Relaxed structures: Ga5AlAsSb5

In Ga5AlAsSb5, one Ga atom in 15 (site 2 of 5) was replaced by Ge, Cd or In. All runs used one cell of 36 atoms, in which the atoms and the lattice relaxed.

Ga5AlAsSb5 (P3m1), relaxed in r2SCAN (VASP):
{"group": "P3m1", "cell": {"a": 4.279, "c": 21.167}, "sites": [["Al", "1b", "1/3", "2/3", 0.9917], ["As", "1b", "1/3", "2/3", 0.8748], ["Ga", "1b", "1/3", "2/3", 0.3315], ["Ga", "1b", "1/3", "2/3", 0.6708], ["Ga", "1c", "2/3", "1/3", 0.162], ["Ga", "1c", "2/3", "1/3", 0.5012], ["Ga", "1c", "2/3", "1/3", 0.8408], ["Sb", "1b", "1/3", "2/3", 0.206], ["Sb", "1b", "1/3", "2/3", 0.5449], ["Sb", "1c", "2/3", "1/3", 0.0368], ["Sb", "1c", "2/3", "1/3", 0.3754], ["Sb", "1c", "2/3", "1/3", 0.7143]]}

Ga5AlAsSb5 (P3m1), relaxed in PBEsol (VASP):
{"group": "P3m1", "cell": {"a": 4.265, "c": 21.093}, "sites": [["Al", "1c", "2/3", "1/3", 0.0084], ["As", "1c", "2/3", "1/3", 0.1258], ["Ga", "1b", "1/3", "2/3", 0.1592], ["Ga", "1b", "1/3", "2/3", 0.4987], ["Ga", "1b", "1/3", "2/3", 0.8378], ["Ga", "1c", "2/3", "1/3", 0.3292], ["Ga", "1c", "2/3", "1/3", 0.6684], ["Sb", "1b", "1/3", "2/3", 0.2858], ["Sb", "1b", "1/3", "2/3", 0.6245], ["Sb", "1b", "1/3", "2/3", 0.963], ["Sb", "1c", "2/3", "1/3", 0.455], ["Sb", "1c", "2/3", "1/3", 0.7939]]}

Ga5AlAsSb5 (P3m1), relaxed in GAM (VASP):
{"group": "P3m1", "cell": {"a": 4.396, "c": 21.768}, "sites": [["Al", "1c", "2/3", "1/3", 0.9922], ["As", "1c", "2/3", "1/3", 0.8766], ["Ga", "1b", "1/3", "2/3", 0.1611], ["Ga", "1b", "1/3", "2/3", 0.5012], ["Ga", "1b", "1/3", "2/3", 0.8413], ["Ga", "1c", "2/3", "1/3", 0.3309], ["Ga", "1c", "2/3", "1/3", 0.6714], ["Sb", "1b", "1/3", "2/3", 0.0356], ["Sb", "1b", "1/3", "2/3", 0.375], ["Sb", "1b", "1/3", "2/3", 0.7148], ["Sb", "1c", "2/3", "1/3", 0.2051], ["Sb", "1c", "2/3", "1/3", 0.5451]]}

Ge substituting for Ga (site 2 of 5) in Ga5AlAsSb5 (P3m1), 1 in 15, relaxed in r2SCAN (VASP):
{"group": "P31m", "cell": {"a": 7.439, "c": 21.125}, "sites": [["Al", "3c", 0, 0.6666, 0.008], ["As", "3c", 0, 0.6666, 0.1252], ["Ga", "1a", 0, 0, 0.1585], ["Ga", "1a", 0, 0, 0.838], ["Ga", "2b", "1/3", "2/3", 0.1584], ["Ga", "2b", "1/3", "2/3", 0.5003], ["Ga", "2b", "1/3", "2/3", 0.8377], ["Ga", "3c", 0, 0.6653, 0.6686], ["Ga", "3c", 0, 0.6665, 0.3283], ["Ge", "1a", 0, 0, 0.4977], ["Sb", "1a", 0, 0, 0.2859], ["Sb", "1a", 0, 0, 0.626], ["Sb", "1a", 0, 0, 0.9635], ["Sb", "2b", "1/3", "2/3", 0.2856], ["Sb", "2b", "1/3", "2/3", 0.6255], ["Sb", "2b", "1/3", "2/3", 0.9633], ["Sb", "3c", 0, 0.6606, 0.455], ["Sb", "3c", 0, 0.667, 0.7944]]}

Ge substituting for Ga (site 2 of 5) in Ga5AlAsSb5 (P3m1), 1 in 15, relaxed in PBEsol (VASP):
{"group": "P31m", "cell": {"a": 7.418, "c": 21.036}, "sites": [["Al", "3c", 0, 0.6663, 0.008], ["As", "3c", 0, 0.6662, 0.1259], ["Ga", "1a", 0, 0, 0.1586], ["Ga", "1a", 0, 0, 0.8379], ["Ga", "2b", "1/3", "2/3", 0.1587], ["Ga", "2b", "1/3", "2/3", 0.5005], ["Ga", "2b", "1/3", "2/3", 0.8373], ["Ga", "3c", 0, 0.6655, 0.6684], ["Ga", "3c", 0, 0.6666, 0.3281], ["Ge", "1a", 0, 0, 0.4974], ["Sb", "1a", 0, 0, 0.2861], ["Sb", "1a", 0, 0, 0.6257], ["Sb", "1a", 0, 0, 0.9635], ["Sb", "2b", "1/3", "2/3", 0.2859], ["Sb", "2b", "1/3", "2/3", 0.6257], ["Sb", "2b", "1/3", "2/3", 0.963], ["Sb", "3c", 0, 0.6604, 0.4548], ["Sb", "3c", 0, 0.6672, 0.7942]]}

Ge substituting for Ga (site 2 of 5) in Ga5AlAsSb5 (P3m1), 1 in 15, relaxed in GAM (VASP):
{"group": "P31m", "cell": {"a": 7.642, "c": 21.727}, "sites": [["Al", "3c", 0, 0.6665, 0.0075], ["As", "3c", 0, 0.666, 0.1235], ["Ga", "1a", 0, 0, 0.1581], ["Ga", "1a", 0, 0, 0.8386], ["Ga", "2b", "1/3", "2/3", 0.1582], ["Ga", "2b", "1/3", "2/3", 0.5002], ["Ga", "2b", "1/3", "2/3", 0.8385], ["Ga", "3c", 0, 0.665, 0.6691], ["Ga", "3c", 0, 0.6668, 0.3276], ["Ge", "1a", 0, 0, 0.4981], ["Sb", "1a", 0, 0, 0.2855], ["Sb", "1a", 0, 0, 0.6264], ["Sb", "1a", 0, 0, 0.9645], ["Sb", "2b", "1/3", "2/3", 0.2854], ["Sb", "2b", "1/3", "2/3", 0.6258], ["Sb", "2b", "1/3", "2/3", 0.9644], ["Sb", "3c", 0, 0.6622, 0.4549], ["Sb", "3c", 0, 0.6667, 0.7951]]}

Cd substituting for Ga (site 2 of 5) in Ga5AlAsSb5 (P3m1), 1 in 15, relaxed in r2SCAN (VASP):
{"group": "P31m", "cell": {"a": 7.421, "c": 21.276}, "sites": [["Al", "3c", 0, 0.6682, 0.0089], ["As", "3c", 0, 0.6678, 0.1251], ["Cd", "1a", 0, 0, 0.4995], ["Ga", "1a", 0, 0, 0.1612], ["Ga", "1a", 0, 0, 0.8373], ["Ga", "2b", "1/3", "2/3", 0.1588], ["Ga", "2b", "1/3", "2/3", 0.4967], ["Ga", "2b", "1/3", "2/3", 0.84], ["Ga", "3c", 0, 0.6625, 0.3287], ["Ga", "3c", 0, 0.6654, 0.6692], ["Sb", "1a", 0, 0, 0.2873], ["Sb", "1a", 0, 0, 0.6296], ["Sb", "1a", 0, 0, 0.9621], ["Sb", "2b", "1/3", "2/3", 0.2839], ["Sb", "2b", "1/3", "2/3", 0.6236], ["Sb", "2b", "1/3", "2/3", 0.9642], ["Sb", "3c", 0, 0.655, 0.4527], ["Sb", "3c", 0, 0.6637, 0.7946]]}

Cd substituting for Ga (site 2 of 5) in Ga5AlAsSb5 (P3m1), 1 in 15, relaxed in PBEsol (VASP):
{"group": "P31m", "cell": {"a": 7.397, "c": 21.191}, "sites": [["Al", "3c", 0, 0.6685, 0.0091], ["As", "3c", 0, 0.668, 0.1257], ["Cd", "1a", 0, 0, 0.4995], ["Ga", "1a", 0, 0, 0.1611], ["Ga", "1a", 0, 0, 0.837], ["Ga", "2b", "1/3", "2/3", 0.1581], ["Ga", "2b", "1/3", "2/3", 0.4969], ["Ga", "2b", "1/3", "2/3", 0.84], ["Ga", "3c", 0, 0.6624, 0.3286], ["Ga", "3c", 0, 0.6653, 0.6692], ["Sb", "1a", 0, 0, 0.2874], ["Sb", "1a", 0, 0, 0.6293], ["Sb", "1a", 0, 0, 0.9618], ["Sb", "2b", "1/3", "2/3", 0.2837], ["Sb", "2b", "1/3", "2/3", 0.6236], ["Sb", "2b", "1/3", "2/3", 0.9643], ["Sb", "3c", 0, 0.6559, 0.4529], ["Sb", "3c", 0, 0.6636, 0.7946]]}

Cd substituting for Ga (site 2 of 5) in Ga5AlAsSb5 (P3m1), 1 in 15, relaxed in GAM (VASP):
{"group": "P31m", "cell": {"a": 7.63, "c": 21.903}, "sites": [["Al", "3c", 0, 0.6678, 0.0083], ["As", "3c", 0, 0.6675, 0.1231], ["Cd", "1a", 0, 0, 0.4996], ["Ga", "1a", 0, 0, 0.1603], ["Ga", "1a", 0, 0, 0.8388], ["Ga", "2b", "1/3", "2/3", 0.1577], ["Ga", "2b", "1/3", "2/3", 0.4968], ["Ga", "2b", "1/3", "2/3", 0.841], ["Ga", "3c", 0, 0.6619, 0.328], ["Ga", "3c", 0, 0.666, 0.6701], ["Sb", "1a", 0, 0, 0.2867], ["Sb", "1a", 0, 0, 0.6302], ["Sb", "1a", 0, 0, 0.964], ["Sb", "2b", "1/3", "2/3", 0.283], ["Sb", "2b", "1/3", "2/3", 0.6244], ["Sb", "2b", "1/3", "2/3", 0.9654], ["Sb", "3c", 0, 0.6541, 0.4524], ["Sb", "3c", 0, 0.6641, 0.7958]]}

In substituting for Ga (site 2 of 5) in Ga5AlAsSb5 (P3m1), 1 in 15, relaxed in r2SCAN (VASP):
{"group": "P31m", "cell": {"a": 7.441, "c": 21.247}, "sites": [["Al", "3c", 0, 0.6677, 0.0083], ["As", "3c", 0, 0.6676, 0.1247], ["Ga", "1a", 0, 0, 0.1596], ["Ga", "1a", 0, 0, 0.8377], ["Ga", "2b", "1/3", "2/3", 0.1575], ["Ga", "2b", "1/3", "2/3", 0.4992], ["Ga", "2b", "1/3", "2/3", 0.8394], ["Ga", "3c", 0, 0.6636, 0.3272], ["Ga", "3c", 0, 0.6638, 0.6702], ["In", "1a", 0, 0, 0.4991], ["Sb", "1a", 0, 0, 0.2864], ["Sb", "1a", 0, 0, 0.631], ["Sb", "1a", 0, 0, 0.9629], ["Sb", "2b", "1/3", "2/3", 0.2834], ["Sb", "2b", "1/3", "2/3", 0.625], ["Sb", "2b", "1/3", "2/3", 0.9642], ["Sb", "3c", 0, 0.6506, 0.4526], ["Sb", "3c", 0, 0.6648, 0.7954]]}

In substituting for Ga (site 2 of 5) in Ga5AlAsSb5 (P3m1), 1 in 15, relaxed in PBEsol (VASP):
{"group": "P31m", "cell": {"a": 7.415, "c": 21.172}, "sites": [["Al", "3c", 0, 0.6681, 0.0083], ["As", "3c", 0, 0.6677, 0.1252], ["Ga", "1a", 0, 0, 0.1597], ["Ga", "1a", 0, 0, 0.8371], ["Ga", "2b", "1/3", "2/3", 0.1575], ["Ga", "2b", "1/3", "2/3", 0.4992], ["Ga", "2b", "1/3", "2/3", 0.8394], ["Ga", "3c", 0, 0.6634, 0.6701], ["Ga", "3c", 0, 0.6637, 0.3273], ["In", "1a", 0, 0, 0.4991], ["Sb", "1a", 0, 0, 0.2865], ["Sb", "1a", 0, 0, 0.631], ["Sb", "1a", 0, 0, 0.9623], ["Sb", "2b", "1/3", "2/3", 0.2835], ["Sb", "2b", "1/3", "2/3", 0.6249], ["Sb", "2b", "1/3", "2/3", 0.9641], ["Sb", "3c", 0, 0.6508, 0.4526], ["Sb", "3c", 0, 0.6645, 0.7953]]}

In substituting for Ga (site 2 of 5) in Ga5AlAsSb5 (P3m1), 1 in 15, relaxed in GAM (VASP):
{"group": "P31m", "cell": {"a": 7.634, "c": 21.833}, "sites": [["Al", "3c", 0, 0.6676, 0.0077], ["As", "3c", 0, 0.6673, 0.123], ["Ga", "1a", 0, 0, 0.159], ["Ga", "1a", 0, 0, 0.8384], ["Ga", "2b", "1/3", "2/3", 0.1575], ["Ga", "2b", "1/3", "2/3", 0.4989], ["Ga", "2b", "1/3", "2/3", 0.8402], ["Ga", "3c", 0, 0.6638, 0.3273], ["Ga", "3c", 0, 0.6639, 0.6705], ["In", "1a", 0, 0, 0.4993], ["Sb", "1a", 0, 0, 0.2858], ["Sb", "1a", 0, 0, 0.631], ["Sb", "1a", 0, 0, 0.9639], ["Sb", "2b", "1/3", "2/3", 0.2834], ["Sb", "2b", "1/3", "2/3", 0.6251], ["Sb", "2b", "1/3", "2/3", 0.9652], ["Sb", "3c", 0, 0.6518, 0.4528], ["Sb", "3c", 0, 0.6648, 0.7959]]}
